Relaxed structures: Be2BO3H

Biaxial strain was applied to Be2BO3H in the (0001) plane. Positive strain is tensile. The atoms and the rest of the lattice relaxed, so that the only stress is the imposed one.

Be2BO3H (R-3c), relaxed in HSE06 (VASP):
{"group": "R-3c", "cell": {"a": 4.435, "c": 23.474}, "sites": [["B", "6a", 0, 0, 0.25], ["Be", "12c", 0, 0, 0.0621], ["H", "6b", 0, 0, 0], ["O", "18e", 0, 0.3085, 0.75]]}

Be2BO3H (R-3c), relaxed in PBEsol (VASP):
{"group": "R-3c", "cell": {"a": 4.452, "c": 23.481}, "sites": [["B", "6a", 0, 0, 0.25], ["Be", "12c", 0, 0, 0.0622], ["H", "6b", 0, 0, 0], ["O", "18e", 0, 0.309, 0.25]]}

Be2BO3H (R-3c), relaxed in r2SCAN (VASP):
{"group": "R-3c", "cell": {"a": 4.445, "c": 23.417}, "sites": [["B", "6a", 0, 0, 0.25], ["Be", "12c", 0, 0, 0.0621], ["H", "6b", 0, 0, 0], ["O", "18e", 0, 0.3087, 0.75]]}

Be2BO3H (R-3c), relaxed in r2SCAN+rVV10 (VASP):
{"group": "R-3c", "cell": {"a": 4.443, "c": 23.256}, "sites": [["B", "6a", 0, 0, 0.25], ["Be", "12c", 0, 0, 0.0621], ["H", "6b", 0, 0, 0], ["O", "18e", 0, 0.3088, 0.75]]}

Be2BO3H (R-3c), -3% biaxial strain in the (0001) plane, relaxed in HSE06 (VASP):
{"group": "R-3c", "cell": {"a": 4.302, "c": 24.068}, "sites": [["B", "6a", 0, 0, 0.25], ["Be", "12c", 0, 0, 0.0605], ["H", "6b", 0, 0, 0], ["O", "18e", 0, 0.3139, 0.25]]}

Be2BO3H (R-3c), -3% biaxial strain in the (0001) plane, relaxed in PBEsol (VASP):
{"group": "R-3c", "cell": {"a": 4.318, "c": 24.11}, "sites": [["B", "6a", 0, 0, 0.25], ["Be", "12c", 0, 0, 0.0605], ["H", "6b", 0, 0, 0], ["O", "18e", 0, 0.3144, 0.25]]}

Be2BO3H (R-3c), -3% biaxial strain in the (0001) plane, relaxed in r2SCAN (VASP):
{"group": "R-3c", "cell": {"a": 4.311, "c": 24.034}, "sites": [["B", "6a", 0, 0, 0.25], ["Be", "12c", 0, 0, 0.0605], ["H", "6b", 0, 0, 0], ["O", "18e", 0, 0.314, 0.25]]}

Be2BO3H (R-3c), -3% biaxial strain in the (0001) plane, relaxed in r2SCAN+rVV10 (VASP):
{"group": "R-3c", "cell": {"a": 4.309, "c": 23.898}, "sites": [["B", "6a", 0, 0, 0.25], ["Be", "12c", 0, 0, 0.0605], ["H", "6b", 0, 0, 0], ["O", "18e", 0, 0.3141, 0.25]]}

Be2BO3H (R-3c), -1.5% biaxial strain in the (0001) plane, relaxed in HSE06 (VASP):
{"group": "R-3c", "cell": {"a": 4.369, "c": 23.764}, "sites": [["B", "6a", 0, 0, 0.25], ["Be", "12c", 0, 0, 0.0613], ["H", "6b", 0, 0, 0], ["O", "18e", 0, 0.3112, 0.25]]}

Be2BO3H (R-3c), -1.5% biaxial strain in the (0001) plane, relaxed in PBEsol (VASP):
{"group": "R-3c", "cell": {"a": 4.385, "c": 23.79}, "sites": [["B", "6a", 0, 0, 0.25], ["Be", "12c", 0, 0, 0.0614], ["H", "6b", 0, 0, 0], ["O", "18e", 0, 0.3117, 0.25]]}

Be2BO3H (R-3c), -1.5% biaxial strain in the (0001) plane, relaxed in r2SCAN (VASP):
{"group": "R-3c", "cell": {"a": 4.378, "c": 23.719}, "sites": [["B", "6a", 0, 0, 0.25], ["Be", "12c", 0, 0, 0.0613], ["H", "6b", 0, 0, 0], ["O", "18e", 0, 0.3113, 0.75]]}

Be2BO3H (R-3c), -1.5% biaxial strain in the (0001) plane, relaxed in r2SCAN+rVV10 (VASP):
{"group": "R-3c", "cell": {"a": 4.376, "c": 23.571}, "sites": [["B", "6a", 0, 0, 0.25], ["Be", "12c", 0, 0, 0.0613], ["H", "6b", 0, 0, 0], ["O", "18e", 0, 0.3114, 0.75]]}

Be2BO3H (R-3c), +1.5% biaxial strain in the (0001) plane, relaxed in HSE06 (VASP):
{"group": "R-3c", "cell": {"a": 4.502, "c": 23.199}, "sites": [["B", "6a", 0, 0, 0.25], ["Be", "12c", 0, 0, 0.0628], ["H", "6b", 0, 0, 0], ["O", "18e", 0, 0.306, 0.75]]}

Be2BO3H (R-3c), +1.5% biaxial strain in the (0001) plane, relaxed in PBEsol (VASP):
{"group": "R-3c", "cell": {"a": 4.519, "c": 23.189}, "sites": [["B", "6a", 0, 0, 0.25], ["Be", "12c", 0, 0, 0.063], ["H", "6b", 0, 0, 0], ["O", "18e", 0, 0.3064, 0.25]]}

Be2BO3H (R-3c), +1.5% biaxial strain in the (0001) plane, relaxed in r2SCAN (VASP):
{"group": "R-3c", "cell": {"a": 4.511, "c": 23.127}, "sites": [["B", "6a", 0, 0, 0.25], ["Be", "12c", 0, 0, 0.0628], ["H", "6b", 0, 0, 0], ["O", "18e", 0, 0.3061, 0.25]]}

Be2BO3H (R-3c), +1.5% biaxial strain in the (0001) plane, relaxed in r2SCAN+rVV10 (VASP):
{"group": "R-3c", "cell": {"a": 4.509, "c": 22.955}, "sites": [["B", "6a", 0, 0, 0.25], ["Be", "12c", 0, 0, 0.0629], ["H", "6b", 0, 0, 0], ["O", "18e", 0, 0.3062, 0.75]]}

Be2BO3H (R-3c), +3% biaxial strain in the (0001) plane, relaxed in HSE06 (VASP):
{"group": "R-3c", "cell": {"a": 4.568, "c": 22.939}, "sites": [["B", "6a", 0, 0, 0.25], ["Be", "12c", 0, 0, 0.0634], ["H", "6b", 0, 0, 0], ["O", "18e", 0, 0.3034, 0.25]]}

Be2BO3H (R-3c), +3% biaxial strain in the (0001) plane, relaxed in PBEsol (VASP):
{"group": "R-3c", "cell": {"a": 4.585, "c": 22.915}, "sites": [["B", "6a", 0, 0, 0.25], ["Be", "12c", 0, 0, 0.0637], ["H", "6b", 0, 0, 0], ["O", "18e", 0, 0.3038, 0.75]]}

Be2BO3H (R-3c), +3% biaxial strain in the (0001) plane, relaxed in r2SCAN (VASP):
{"group": "R-3c", "cell": {"a": 4.578, "c": 22.85}, "sites": [["B", "6a", 0, 0, 0.25], ["Be", "12c", 0, 0, 0.0634], ["H", "6b", 0, 0, 0], ["O", "18e", 0, 0.3035, 0.25]]}

Be2BO3H (R-3c), +3% biaxial strain in the (0001) plane, relaxed in r2SCAN+rVV10 (VASP):
{"group": "R-3c", "cell": {"a": 4.576, "c": 22.668}, "sites": [["B", "6a", 0, 0, 0.25], ["Be", "12c", 0, 0, 0.0635], ["H", "6b", 0, 0, 0], ["O", "18e", 0, 0.3036, 0.75]]}

Be2BO3H (R-3c), +3% biaxial strain in the (0001) plane, other dimensions held, relaxed in HSE06 (VASP):
{"group": "R-3c", "cell": {"a": 4.568, "c": 23.473}, "sites": [["B", "6a", 0, 0, 0.25], ["Be", "12c", 0, 0, 0.0632], ["H", "6b", 0, 0, 0], ["O", "18e", 0, 0.3036, 0.25]]}

Be2BO3H (R-3c), +3% biaxial strain in the (0001) plane, other dimensions held, relaxed in PBEsol (VASP):
{"group": "R-3c", "cell": {"a": 4.585, "c": 23.481}, "sites": [["B", "6a", 0, 0, 0.25], ["Be", "12c", 0, 0, 0.0634], ["H", "6b", 0, 0, 0], ["O", "18e", 0, 0.3041, 0.75]]}

Be2BO3H (R-3c), +3% biaxial strain in the (0001) plane, other dimensions held, relaxed in r2SCAN (VASP):
{"group": "R-3c", "cell": {"a": 4.578, "c": 23.416}, "sites": [["B", "6a", 0, 0, 0.25], ["Be", "12c", 0, 0, 0.0632], ["H", "6b", 0, 0, 0], ["O", "18e", 0, 0.3038, 0.25]]}

Be2BO3H (R-3c), +3% biaxial strain in the (0001) plane, other dimensions held, relaxed in r2SCAN+rVV10 (VASP):
{"group": "R-3c", "cell": {"a": 4.576, "c": 23.255}, "sites": [["B", "6a", 0, 0, 0.25], ["Be", "12c", 0, 0, 0.0632], ["H", "6b", 0, 0, 0], ["O", "18e", 0, 0.3039, 0.75]]}
